Relaxed structures from a DFT study of interstitial Ta in Si2ON2 (Cmc21)

They can include metastable forms and reference structures, such as a clean host or a free molecule. Learned potentials proposed many of the starting structures, and made any amorphous part.

A periodic cell (N32O16Si32Ta, atomic moments summing to 0.6 μB), relaxed in r2SCAN:
81
Lattice="8.8846 -5.5009 0 -8.8846 -5.5009 0 0 -5.5009 -9.712" pbc="T T T"
O -0.064 -15.357 -9.57
O 0.036 -9.869 -9.632
Si -5.711 -12.777 -9.523
Si -3.182 -12.8 -9.465
O 4.447 -12.679 -9.459
N -2.604 -14.444 -8.994
N 2.448 -14.449 -8.999
N -6.976 -11.682 -8.96
N 1.973 -11.674 -9.01
N 6.919 -11.709 -9.012
N -2.462 -8.989 -9
N 2.576 -8.905 -9.003
N -1.888 -11.726 -8.939
O -4.458 -12.667 -8.336
Si -1.518 -11.888 -7.29
Si 1.613 -11.827 -7.332
Si -6.014 -9.112 -7.334
Si -2.868 -9.146 -7.332
Si 2.91 -9.062 -7.322
Si 5.973 -9.101 -7.311
Si -1.598 -6.356 -7.338
Si 1.539 -6.352 -7.305
O -4.445 -9.47 -7.114
O -0.034 -6.678 -7.06
O 0.057 -12.186 -7.037
O 4.436 -9.482 -6.916
N 2.565 -13.071 -6.59
N -1.929 -10.369 -6.565
N 6.938 -10.35 -6.586
N -6.962 -10.329 -6.568
N 1.938 -10.312 -6.589
N -2.535 -7.609 -6.593
N -2.406 -13.143 -6.521
N 2.423 -7.602 -6.525
Si -1.58 -10.226 -4.904
Si 1.554 -10.176 -4.928
Si -2.852 -7.456 -4.917
Si 6.025 -7.482 -4.895
Si -6.008 -7.419 -4.912
Si 2.87 -7.45 -4.899
Si -1.547 -4.705 -4.929
Si 1.588 -4.685 -4.903
O 4.451 -7.166 -4.659
O -0.017 -9.865 -4.632
O -4.425 -7.061 -4.562
O 0.016 -4.352 -4.632
N 1.906 -11.694 -4.173
N -2.542 -8.999 -4.194
N -6.352 -8.949 -4.177
N -1.864 -6.234 -4.188
N -1.967 -11.726 -4.134
N 2.487 -8.957 -4.128
N 6.382 -9.001 -4.126
N 1.997 -6.18 -4.137
Si -2.81 -9.074 -2.504
Si 2.835 -9.122 -2.468
Si -1.452 -6.39 -2.518
Si 7.233 -6.373 -2.463
Si -7.409 -6.346 -2.502
Si 1.681 -6.32 -2.467
Si -2.873 -3.656 -2.471
Si 2.833 -3.522 -2.492
O -0.079 -12.176 -2.216
O -4.43 -8.993 -2.203
O 0.109 -6.612 -2.211
O -4.466 -4.175 -2.21
N -2.381 -7.6 -1.826
N -6.43 -7.526 -1.794
Ta -4.363 -6.563 -1.769
N -2.062 -10.378 -1.712
N 1.918 -10.358 -1.714
N 2.584 -7.594 -1.721
N 6.319 -7.644 -1.718
N -2.027 -4.946 -1.706
N 2.072 -4.824 -1.713
Si 2.872 -7.448 -0.022
Si -1.543 -4.755 -0.025
Si -7.369 -4.708 -0.023
Si 7.225 -4.655 -0.035
Si 1.645 -4.629 -0.042
Si -2.869 -1.98 -0.02

A periodic cell (N64O32Si64Ta, charge +3, atomic moments summing to 1.5 μB), relaxed in r2SCAN:
161
Lattice="-8.8846 0 9.712 8.8846 0 9.712 -8.8846 11.0019 0" pbc="T T T"
N -2.248 2.175 0.794
N -6.387 7.569 0.765
Si -6.02 7.418 2.439
Si -2.823 1.935 2.466
Si -1.651 4.727 2.5
Si -7.31 10.166 2.454
O -8.885 9.843 2.649
O -4.445 7.084 2.689
N -1.907 0.695 3.195
N 1.907 0.695 3.195
N -2.501 3.454 3.216
N -6.951 6.181 3.187
N -6.375 8.938 3.19
Si -6.02 3.584 4.846
Si -1.565 0.828 4.887
Si 1.565 0.828 4.887
Si -2.885 3.591 4.907
Si -7.319 6.337 4.855
Si -1.576 6.355 4.896
Si -11.758 9.081 4.868
Si -6.011 9.081 4.868
O 0 1.178 5.131
O -4.453 3.923 5.121
O -8.884 6.669 5.126
O -4.444 9.422 5.115
N -6.379 2.07 5.601
N -2.509 2.07 5.619
N 2.509 2.07 5.619
N -6.969 4.811 5.605
N -1.935 4.83 5.62
N -6.377 7.564 5.612
N -2.512 7.584 5.622
N -10.819 10.316 5.617
N -6.95 10.315 5.617
Si -5.988 1.917 7.253
Si -2.856 1.92 7.299
Si 2.856 1.921 7.299
Si -7.316 4.675 7.267
Si -1.567 4.679 7.301
Si 1.567 4.679 7.3
Si -11.765 7.425 7.28
Si -6.004 7.425 7.279
Si -2.875 7.419 7.296
Si -10.45 10.164 7.292
Si -7.319 10.164 7.292
Si -1.578 10.157 7.267
O 0 4.337 7.539
O -8.884 9.824 7.544
O -4.433 1.607 7.556
O 4.433 1.607 7.556
O -8.885 4.296 7.614
O -4.443 7.081 7.552
N -6.901 0.673 8.026
N -1.933 0.677 8.04
N 1.933 0.677 8.04
N -6.392 3.424 8.033
N -2.515 3.443 8.041
N 2.514 3.444 8.041
N -10.822 6.174 8.039
N -6.947 6.174 8.04
N -1.936 6.189 8.045
N 1.936 6.189 8.045
N -11.386 8.924 8.045
N -6.383 8.924 8.045
N -2.498 8.932 8.046
Si -7.248 0.764 9.668
Si -1.565 0.82 9.714
Si 1.565 0.82 9.713
Si 7.248 0.764 9.668
Si -5.988 3.595 9.674
Si -2.853 3.578 9.717
Si 2.853 3.578 9.717
Si -1.567 6.331 9.72
Si 1.566 6.331 9.72
Si -10.446 6.378 9.69
Si -7.324 6.378 9.69
Si -14.891 9.058 9.714
Si -11.762 9.082 9.712
Si -6.007 9.082 9.712
Si -2.879 9.057 9.715
O -8.885 1.234 9.834
O 0 1.152 9.977
O -4.456 3.885 10.005
O 4.457 3.885 10.005
O -8.884 6.682 9.976
O 0 6.659 9.974
O -13.331 9.41 9.974
O -4.439 9.41 9.975
Ta -8.885 3.234 10.401
N -10.679 4.753 10.446
N -7.091 4.753 10.446
N -2.504 2.064 10.453
N 2.504 2.064 10.453
N -6.636 2.175 10.506
N -1.951 4.823 10.471
N 1.951 4.823 10.472
N -11.409 7.546 10.471
N -6.36 7.546 10.471
N -2.498 7.568 10.477
N -15.82 10.325 10.479
N -10.823 10.308 10.466
N -6.946 10.308 10.466
N -1.949 10.325 10.479
Si -2.886 1.925 12.12
Si 2.886 1.926 12.12
Si -1.569 4.668 12.143
Si 1.568 4.669 12.143
Si -10.457 10.184 12.141
Si -7.312 10.184 12.141
Si -6.062 1.935 12.178
O -8.885 4.303 12.248
Si -7.233 4.727 12.212
Si -2.865 7.417 12.151
Si -11.775 7.456 12.152
Si -5.994 7.456 12.152
Si -1.575 10.166 12.166
O -4.489 1.612 12.261
O 4.489 1.612 12.261
O 0 4.33 12.392
O -4.44 7.084 12.401
O -8.885 9.874 12.405
N -1.978 0.687 12.89
N 1.978 0.687 12.89
N -2.524 3.434 12.884
N 2.524 3.434 12.884
N -6.383 3.454 12.927
N -10.819 6.22 12.912
N -6.951 6.22 12.912
N -1.934 6.181 12.899
N -11.39 8.947 12.897
N -6.379 8.947 12.897
N -2.51 8.937 12.902
Si -1.57 0.834 14.553
Si 1.571 0.834 14.552
Si -5.999 3.59 14.618
Si -2.864 3.584 14.558
Si -1.564 6.337 14.567
Si -7.308 6.355 14.608
Si -11.763 9.094 14.572
Si -6.006 9.094 14.572
O 0 1.168 14.795
O -4.431 3.924 14.833
O -8.884 6.669 14.812
O -4.44 9.421 14.828
N -2.506 2.07 15.313
N -6.95 4.83 15.332
N -1.915 4.811 15.317
N -6.372 7.584 15.334
N -2.507 7.564 15.324
N -10.817 10.325 15.315
N -6.952 10.324 15.315
Si -2.897 1.917 16.965
Si -1.569 4.675 16.979
Si -6.009 7.419 17.008
Si -7.307 10.157 16.979
O -4.442 7.082 17.264
O -8.885 9.901 17.273
N -1.983 0.673 17.738
N -2.492 3.424 17.744
N -6.386 8.933 17.758
Si -2.896 3.595 19.386

A periodic cell (N64O32Si64Ta, charge +1, atomic moments summing to 1.3 μB), relaxed in r2SCAN:
161
Lattice="-8.8846 0 9.712 8.8846 0 9.712 -8.8846 11.0019 0" pbc="T T T"
N -6.35 7.558 0.798
Si -2.87 1.919 2.434
Si -1.566 4.665 2.425
Si -5.997 7.414 2.473
Si -10.454 10.173 2.45
Si -7.316 10.173 2.45
O -4.429 7.087 2.72
O -8.885 9.838 2.698
N -1.939 0.683 3.193
N 1.939 0.684 3.193
N -2.505 3.434 3.181
N -6.942 6.176 3.199
N -6.383 8.933 3.197
Si -1.571 6.326 4.837
Si -1.568 0.834 4.866
Si 1.569 0.834 4.866
Si -6.017 3.58 4.861
Si -2.877 3.577 4.852
Si -7.314 6.327 4.871
Si -11.744 9.082 4.871
Si -6.025 9.082 4.87
O 0 1.17 5.115
O -4.445 3.908 5.111
O -8.884 6.662 5.12
O -4.453 9.413 5.115
N -6.39 2.068 5.613
N -2.504 2.072 5.615
N 2.505 2.072 5.615
N -6.946 4.815 5.617
N -1.939 4.819 5.604
N -6.372 7.564 5.618
N -2.521 7.563 5.579
N -10.816 10.322 5.618
N -6.953 10.322 5.618
Si -6.017 1.932 7.283
Si -2.879 1.923 7.286
Si 2.879 1.923 7.286
Si -1.563 4.638 7.268
Si 1.564 4.637 7.267
Si -7.313 4.679 7.289
Si -11.771 7.425 7.29
Si -5.998 7.425 7.29
Si -2.845 7.422 7.253
Si -10.453 10.176 7.291
Si -7.316 10.176 7.291
O -4.45 1.591 7.534
O 4.451 1.59 7.534
O 0 4.288 7.521
O -8.885 4.372 7.545
O -4.408 7.127 7.551
O -8.885 9.848 7.553
N -6.944 0.678 8.042
N -1.942 0.69 8.038
N 1.942 0.69 8.038
N -6.4 3.428 8.041
N -2.525 3.447 8.04
N 2.525 3.447 8.04
N -10.853 6.182 8.043
N -6.917 6.182 8.043
N -1.856 6.202 8.026
N 1.858 6.2 8.025
N -11.393 8.936 8.034
N -6.376 8.937 8.033
Ta 0.004 7.727 8.135
N -2.362 8.889 8.077
Si -7.312 0.824 9.725
Si -1.574 0.828 9.712
Si 1.574 0.829 9.712
Si 7.312 0.824 9.725
Si -11.73 3.574 9.715
Si -6.039 3.574 9.715
Si -2.901 3.567 9.719
Si 2.9 3.568 9.719
Si -10.458 6.335 9.711
Si -7.312 6.335 9.71
Si -14.926 9.07 9.744
Si -11.768 9.081 9.704
Si -6.002 9.081 9.704
Si -2.844 9.07 9.744
Si -1.622 6.323 9.762
Si 1.621 6.327 9.761
O -8.884 1.147 9.939
O -8.885 6.675 9.943
O -13.35 9.409 9.903
O -4.42 9.409 9.905
O 0 1.145 9.968
O -4.469 3.891 9.956
O 4.469 3.891 9.956
O -0.001 6.42 10.025
N -6.393 2.063 10.473
N -2.508 2.063 10.465
N 2.508 2.064 10.465
N 6.394 2.062 10.473
N -10.808 4.818 10.463
N -6.962 4.818 10.463
N -2.015 4.816 10.487
N 2.014 4.818 10.486
N -11.403 7.568 10.462
N -6.367 7.568 10.462
N -2.533 7.558 10.51
N -15.838 10.317 10.484
N -10.841 10.319 10.46
N -6.928 10.319 10.46
N -1.931 10.317 10.484
Si -6.015 1.919 12.146
Si -2.874 1.92 12.139
Si 2.874 1.921 12.139
Si -7.319 4.665 12.137
Si -1.582 4.665 12.146
Si 1.582 4.666 12.145
Si -11.752 7.418 12.137
Si -6.018 7.418 12.137
Si -10.456 10.171 12.128
Si -7.314 10.172 12.128
Si -2.887 7.414 12.185
O 0 4.347 12.346
O -4.444 1.589 12.389
O 4.444 1.589 12.388
O -8.885 4.328 12.399
O -4.456 7.087 12.431
O -8.885 9.841 12.374
N -1.937 0.681 12.884
N 1.937 0.682 12.883
N -6.379 3.434 12.893
N -2.497 3.423 12.904
N 2.498 3.425 12.903
N -10.813 6.181 12.881
N -6.955 6.181 12.881
N -1.942 6.175 12.911
N -11.39 8.935 12.882
N -6.379 8.936 12.881
N -2.501 8.932 12.91
Si -7.312 6.326 14.549
Si -11.779 9.078 14.543
Si -5.99 9.078 14.542
Si -1.577 0.834 14.552
Si 1.578 0.834 14.552
Si -6.007 3.577 14.564
Si -2.867 3.579 14.573
Si -1.569 6.327 14.583
O 0 1.115 14.824
O -4.439 3.908 14.822
O -8.884 6.664 14.8
O -4.431 9.413 14.827
N -2.494 2.067 15.325
N -6.946 4.819 15.316
N -1.938 4.815 15.329
N -6.363 7.563 15.29
N -2.512 7.563 15.33
N -10.866 10.326 15.306
N -6.903 10.326 15.306
Si -2.868 1.931 16.995
Si -1.572 4.678 17.001
Si -6.039 7.421 16.964
Si -10.498 10.212 16.957
Si -7.271 10.212 16.957
O -8.884 9.82 17.113
O -4.477 7.127 17.263
N -1.94 0.678 17.754
N -2.485 3.427 17.753
N -6.524 8.888 17.788

A periodic cell (N64O32Si64Ta, charge -1), relaxed in r2SCAN:
161
Lattice="-8.8846 0 9.712 8.8846 0 9.712 -8.8846 11.0019 0" pbc="T T T"
N -6.422 7.597 0.747
Si -2.869 1.897 2.411
Si -1.602 4.677 2.428
Si -6.012 7.446 2.407
Si -7.286 10.201 2.414
O -4.44 7.101 2.621
O -8.854 9.824 2.651
N -1.909 0.662 3.139
N 1.948 0.69 3.183
N -2.561 3.434 3.151
N -6.928 6.207 3.162
N -6.362 8.949 3.176
Si -1.552 0.799 4.811
Si -6.01 3.569 4.841
Si -2.86 3.564 4.84
Si -7.329 6.337 4.824
Si -1.545 6.334 4.821
Si -11.747 9.077 4.839
Si 1.586 0.833 4.851
Si -6.009 9.079 4.852
O 0.007 1.144 5.101
O -8.892 6.677 5.113
O -4.437 9.378 5.129
O -4.435 3.944 5.178
N -6.345 2.016 5.518
N -2.531 2.009 5.513
N -6.99 4.813 5.539
N -1.876 4.808 5.534
N 2.501 2.059 5.643
N -6.384 7.559 5.601
N -2.495 7.552 5.6
N -10.803 10.304 5.594
N -6.932 10.316 5.61
Si -6.049 1.921 7.217
Si -2.825 1.914 7.212
Si -7.369 4.639 7.22
Si -1.503 4.635 7.216
Si 2.878 1.907 7.304
Si 1.625 4.682 7.294
Si -11.753 7.439 7.289
Si -6.027 7.398 7.271
Si -2.855 7.392 7.269
Si -10.443 10.179 7.278
Si -7.301 10.165 7.281
Si -1.575 10.16 7.281
O -4.437 1.767 7.485
O -8.927 4.352 7.523
O 0.054 4.365 7.526
O -4.442 6.975 7.527
O -8.872 9.837 7.525
O 4.446 1.559 7.558
N -6.402 3.432 7.839
N -2.463 3.422 7.828
N -6.919 0.688 8.022
N -1.958 0.682 8.021
N 1.936 0.671 8.044
N 2.534 3.431 8.049
N -6.885 6.111 8.03
N -2.009 6.099 8.03
N -10.844 6.189 8.043
N 1.975 6.192 8.044
N -11.372 8.946 8.033
N -6.364 8.91 8.026
N -2.51 8.902 8.026
Ta -4.425 4.346 8.051
Si 1.529 0.824 9.709
Si 7.363 0.821 9.709
Si -7.232 0.92 9.72
Si -1.646 0.917 9.72
Si -11.75 3.569 9.725
Si 2.873 3.571 9.725
Si -1.603 6.249 9.727
Si -10.435 6.337 9.706
Si -7.278 6.256 9.728
Si 1.557 6.338 9.705
Si -14.905 9.104 9.706
Si -11.741 9.102 9.705
Si -6.012 9.059 9.712
Si -2.862 9.055 9.712
O -8.839 1.175 9.939
O -0.039 1.173 9.939
O -8.856 6.649 9.893
O -0.024 6.645 9.879
O -13.322 9.377 9.942
Si -5.63 3.783 10.03
Si -3.249 3.78 10.041
O 4.447 3.877 10.004
O -4.436 9.401 9.95
N -6.965 10.3 10.443
N -1.907 10.295 10.44
N -6.284 2.119 10.482
N -2.591 2.115 10.486
N 2.479 2.058 10.461
N 6.411 2.053 10.458
N -10.823 4.824 10.46
N -6.993 4.795 10.55
N 1.948 4.828 10.462
N -6.37 7.544 10.458
N -2.505 7.539 10.459
N -11.345 7.593 10.458
N -15.792 10.367 10.457
N -10.854 10.364 10.458
N -1.883 4.791 10.555
O -4.441 3.842 11.266
Si 2.878 1.9 12.125
Si 1.612 4.68 12.142
Si -11.752 7.443 12.118
Si -6.013 7.397 12.139
Si -2.861 7.394 12.139
Si -7.333 10.149 12.116
Si -1.541 10.146 12.115
Si -10.474 10.197 12.126
Si -5.966 1.947 12.158
Si -2.907 1.941 12.162
Si -7.359 4.655 12.196
Si -1.515 4.652 12.2
O 4.446 1.527 12.35
O -4.438 7.111 12.411
O -8.904 9.823 12.362
O -8.937 4.357 12.467
O 0.063 4.355 12.47
O -4.437 1.527 12.576
N -1.937 0.685 12.898
N 1.917 0.667 12.854
N 2.573 3.438 12.865
N -10.835 6.204 12.872
N -6.945 6.179 12.921
N -1.93 6.176 12.923
N -11.396 8.945 12.889
N -6.395 8.922 12.88
N -2.478 8.918 12.88
N -6.489 3.392 12.968
N -2.385 3.388 12.969
Si 1.563 0.804 14.527
Si -1.576 0.829 14.565
Si -6.017 3.565 14.585
Si -2.858 3.561 14.586
Si -7.293 6.335 14.585
Si -1.582 6.331 14.587
Si -11.75 9.075 14.564
Si -6.011 9.08 14.552
O 0.002 1.144 14.816
O -4.437 3.877 14.806
O -8.869 6.681 14.821
O -4.436 9.423 14.782
N -6.907 4.833 15.343
N -1.968 4.829 15.344
N -6.363 7.578 15.328
N -2.511 7.575 15.327
N -10.826 10.311 15.322
N -6.953 10.308 15.307
N -2.493 2.055 15.355
Si -2.87 1.904 17.016
Si -1.612 4.677 17.007
Si -6.004 7.442 17.001
Si -7.316 10.183 16.99
O -8.886 9.837 17.238
O -4.436 7.123 17.257
N -6.386 8.95 17.744
N -1.929 0.666 17.756
N -2.526 3.428 17.76

A periodic cell (N64O32Si64Ta, charge -3), relaxed in r2SCAN:
161
Lattice="-8.8846 0 9.712 8.8846 0 9.712 -8.8846 11.0019 0" pbc="T T T"
N -6.385 7.56 0.747
O -8.882 8.977 2.266
Si -2.917 1.817 2.399
Si -1.597 4.64 2.42
Si -6.064 7.48 2.444
Si -10.12 10.133 2.413
Si -7.638 10.125 2.403
O -4.476 7.114 2.674
N -2.061 0.573 3.078
N 2.065 0.562 3.052
Ta 0.009 1.429 3.085
N -2.443 3.344 3.167
N -6.943 6.186 3.187
N -6.442 8.963 3.178
Si -11.686 9.159 4.831
Si -6.084 9.16 4.831
Si -2.826 3.485 4.859
Si -5.992 3.581 4.852
Si -7.301 6.349 4.857
Si -1.582 6.304 4.851
Si -2.91 9.069 4.864
Si -1.215 0.919 5.043
O -4.41 3.882 5.037
Si 1.195 0.921 5.063
O -8.885 6.599 5.124
O -4.472 9.402 5.099
N -6.381 2.069 5.607
N -6.9 4.833 5.612
N -1.934 4.789 5.599
N -2.509 7.55 5.605
N -6.405 7.601 5.607
N -10.771 10.337 5.644
N -7.003 10.336 5.645
N -2.512 2.031 5.668
N 2.504 2.028 5.673
O -0.011 0.998 6.309
Si -6.028 1.922 7.287
Si -2.88 1.898 7.31
Si 2.881 1.896 7.312
Si 1.579 4.649 7.278
Si -7.307 4.688 7.274
Si -1.577 4.652 7.279
Si -2.889 7.413 7.282
Si -11.736 7.456 7.274
Si -6.031 7.453 7.272
Si -10.404 10.197 7.298
Si -7.36 10.191 7.301
Si -1.574 10.16 7.286
O -8.886 4.356 7.487
O 0.001 4.374 7.543
O -4.46 7.081 7.515
O -4.468 1.619 7.581
O 4.469 1.617 7.581
O -8.883 9.75 7.731
N -6.975 0.684 8.011
N -6.392 3.444 8.028
N -10.816 6.196 8.041
N -6.951 6.194 8.04
N -1.965 6.167 8.029
N 1.97 6.164 8.028
N -2.511 8.921 8.026
N -2.029 0.643 8.115
N 2.03 0.64 8.115
N -2.489 3.423 8.06
N 2.491 3.421 8.061
N -11.39 8.944 8.052
N -6.374 8.941 8.053
Si -7.324 0.817 9.705
Si -1.582 0.802 9.736
Si 1.582 0.799 9.736
Si 7.33 0.819 9.71
Si -5.994 3.563 9.698
Si -2.85 3.577 9.723
Si 2.852 3.573 9.724
Si 5.997 3.563 9.703
Si -10.463 6.33 9.717
Si -7.304 6.327 9.716
Si -1.578 6.332 9.703
Si 1.582 6.329 9.702
Si -14.949 9.091 9.721
Si -11.785 9.083 9.711
Si -5.981 9.08 9.713
Si -2.816 9.096 9.727
O -8.881 1.322 9.924
O 0.002 6.622 9.89
O 0.001 1.093 9.979
O -4.426 3.913 9.954
O 4.428 3.908 9.958
O -8.883 6.629 9.988
O -13.359 9.406 9.964
O -4.408 9.406 9.968
N -6.323 2.043 10.415
N 6.332 2.045 10.423
N -15.948 10.287 10.388
N -1.822 10.294 10.399
N -2.454 2.082 10.491
N 2.456 2.078 10.491
N -10.841 4.808 10.46
N -6.929 4.804 10.459
N -1.94 4.827 10.474
N 1.941 4.823 10.474
N -11.4 7.563 10.473
N -6.365 7.559 10.473
N -2.493 7.564 10.461
N -10.856 10.305 10.506
N -6.914 10.301 10.505
Si -5.964 1.812 12.103
Si -7.289 4.636 12.13
Si -1.57 4.694 12.146
Si 1.57 4.692 12.146
Si -11.788 7.413 12.143
Si -5.978 7.409 12.143
Si -2.817 1.931 12.154
Si 2.819 1.928 12.154
Si -2.816 7.485 12.157
Si -7.311 10.148 12.161
Si -10.46 10.151 12.162
O -4.379 1.631 12.382
O 4.381 1.626 12.383
O -8.886 4.312 12.364
O 0 4.356 12.376
O -4.405 7.119 12.387
O -8.886 9.804 12.393
N -1.906 0.676 12.91
N 1.907 0.673 12.909
N -6.451 3.333 12.877
N -2.463 3.438 12.908
N 2.464 3.436 12.907
N -6.908 6.146 12.887
N -10.855 6.153 12.888
N -1.94 6.189 12.899
N -11.391 8.913 12.91
N -6.381 8.909 12.908
N -2.436 8.967 12.892
Si -1.574 0.816 14.589
Si 1.574 0.814 14.588
Si -6.063 3.477 14.569
Si -2.894 3.582 14.565
Si -7.299 6.3 14.562
Si -1.584 6.35 14.57
Si -5.975 9.066 14.574
O -4.479 3.873 14.744
O -8.882 6.638 14.77
O -4.413 9.402 14.808
O 0.001 1.129 14.864
N -2.501 2.072 15.322
N -6.949 4.785 15.31
N -1.99 4.836 15.327
N -6.371 7.545 15.315
N -2.48 7.601 15.32
N -10.847 10.305 15.324
N -6.924 10.302 15.321
Si -2.855 1.923 17.002
Si -1.58 4.689 16.988
Si -5.992 7.41 16.992
Si -7.31 10.157 16.996
O -4.421 7.081 17.229
O -8.884 9.808 17.199
N -1.907 0.687 17.728
N -2.493 3.445 17.744
N -6.371 8.918 17.733

A periodic cell (N64O32Si64Ta, charge -2, atomic moments summing to 0.6 μB), relaxed in r2SCAN:
161
Lattice="-8.8846 0 9.712 8.8846 0 9.712 -8.8846 11.0019 0" pbc="T T T"
N -6.4 7.574 0.757
O -8.901 8.979 2.264
Si -10.188 10.052 2.337
Si -2.926 1.816 2.355
Si -1.582 4.622 2.401
Si -6.069 7.487 2.447
Si -7.669 10.14 2.435
O -4.478 7.135 2.681
N -1.974 0.565 2.926
Ta -0.067 1.408 3.007
N 2.029 0.653 3.203
N -2.418 3.308 3.151
N -6.941 6.186 3.188
N -6.459 8.98 3.185
Si -2.809 3.47 4.848
Si -1.58 6.286 4.838
Si -6.054 9.117 4.832
Si -2.891 9.05 4.843
Si -11.673 9.16 4.825
Si -5.984 3.573 4.854
Si -7.295 6.335 4.859
Si 1.323 0.826 4.981
O -4.393 3.841 5.029
Si -1.132 0.955 5.115
O -8.874 6.605 5.123
O -4.454 9.387 5.078
N 2.492 2.038 5.625
N -6.384 2.071 5.619
N -6.887 4.824 5.619
N -1.924 4.77 5.587
N -2.516 7.527 5.583
N -6.385 7.578 5.607
N -10.722 10.345 5.617
N -6.968 10.299 5.643
N -2.462 2.024 5.671
O 0.11 1.033 6.248
Si -6.028 1.918 7.297
Si -2.876 1.888 7.31
Si 2.863 1.898 7.283
Si -1.576 4.639 7.274
Si -7.3 4.678 7.281
Si 1.578 4.659 7.283
Si -11.741 7.443 7.261
Si -6.025 7.436 7.275
Si -2.889 7.389 7.259
Si -1.577 10.145 7.263
Si -10.414 10.169 7.292
Si -7.347 10.18 7.302
O 4.455 1.62 7.522
O -8.879 4.347 7.491
O 0.002 4.359 7.532
O -4.458 7.061 7.515
O -4.463 1.598 7.562
O -8.88 9.762 7.698
N -6.98 0.688 8.038
N -6.389 3.434 8.048
N 2.487 3.416 8.047
N -10.82 6.185 8.026
N -6.951 6.187 8.042
N -1.964 6.153 8.018
N 1.963 6.172 8.036
N -11.395 8.934 8.04
N -6.377 8.928 8.048
N -2.519 8.902 7.991
N -1.998 0.637 8.091
N 2.037 0.635 8.102
N -2.496 3.412 8.055
Si -7.343 0.822 9.726
Si -1.564 0.791 9.724
Si 1.596 0.803 9.727
Si 7.293 0.8 9.673
Si -6.006 3.562 9.719
Si -2.852 3.561 9.722
Si 2.852 3.578 9.713
Si -10.466 6.315 9.703
Si -7.309 6.331 9.716
Si -1.582 6.316 9.694
Si 1.575 6.334 9.71
Si -14.947 9.106 9.745
Si -11.784 9.071 9.706
Si -5.989 9.078 9.709
Si -2.838 9.06 9.682
O -8.918 1.291 9.946
O 4.428 3.926 9.935
O -0.006 6.619 9.899
O -4.413 9.397 9.948
O 0.014 1.098 9.967
O -4.431 3.873 9.971
O -8.89 6.627 9.977
O -13.353 9.408 9.971
N -1.834 10.256 10.344
N 6.294 2.029 10.382
N -10.829 4.783 10.442
N -2.511 7.545 10.445
N -6.38 2.056 10.473
N -2.455 2.06 10.478
N 2.474 2.079 10.485
N -6.924 4.817 10.467
N -1.94 4.811 10.466
N 1.944 4.825 10.472
N -11.411 7.543 10.458
N -6.38 7.567 10.475
N -15.914 10.323 10.456
N -10.835 10.288 10.485
N -6.905 10.308 10.499
Si -5.954 1.856 12.146
Si -2.812 1.916 12.143
Si -7.28 4.66 12.137
Si -1.564 4.686 12.137
Si 1.576 4.689 12.144
Si -11.786 7.399 12.132
Si -5.991 7.419 12.145
Si -2.842 7.456 12.141
Si -10.442 10.139 12.144
Si 2.829 1.925 12.151
Si -7.298 10.155 12.158
O -4.377 1.596 12.38
O 4.394 1.59 12.393
O -8.87 4.271 12.357
O 0.005 4.346 12.376
O -4.423 7.093 12.383
O -8.869 9.802 12.388
N -1.897 0.663 12.892
N 1.914 0.678 12.909
N -6.399 3.388 12.886
N -2.471 3.431 12.893
N 2.484 3.435 12.904
N -10.853 6.128 12.871
N -6.934 6.172 12.893
N -1.937 6.186 12.889
N -11.367 8.897 12.892
N -6.361 8.925 12.913
N -2.473 8.957 12.868
Si -1.564 0.805 14.571
Si 1.579 0.818 14.589
Si -6.035 3.517 14.578
Si -2.876 3.578 14.555
Si -7.301 6.319 14.573
Si -1.57 6.348 14.559
Si -5.959 9.08 14.582
O -4.454 3.885 14.778
O -8.888 6.636 14.775
O -4.393 9.418 14.819
O 0.005 1.125 14.854
N -2.494 2.062 15.298
N -6.938 4.804 15.317
N -1.963 4.83 15.309
N -6.373 7.566 15.325
N -2.472 7.602 15.308
N -10.833 10.29 15.3
N -6.91 10.313 15.333
Si -2.864 1.918 16.97
Si -1.571 4.681 16.973
Si -6 7.422 17.005
Si -7.311 10.163 17.003
O -4.427 7.088 17.223
O -8.886 9.818 17.203
N -1.927 0.673 17.699
N -2.495 3.436 17.716
N -6.379 8.931 17.759
Si -2.896 3.561 19.381
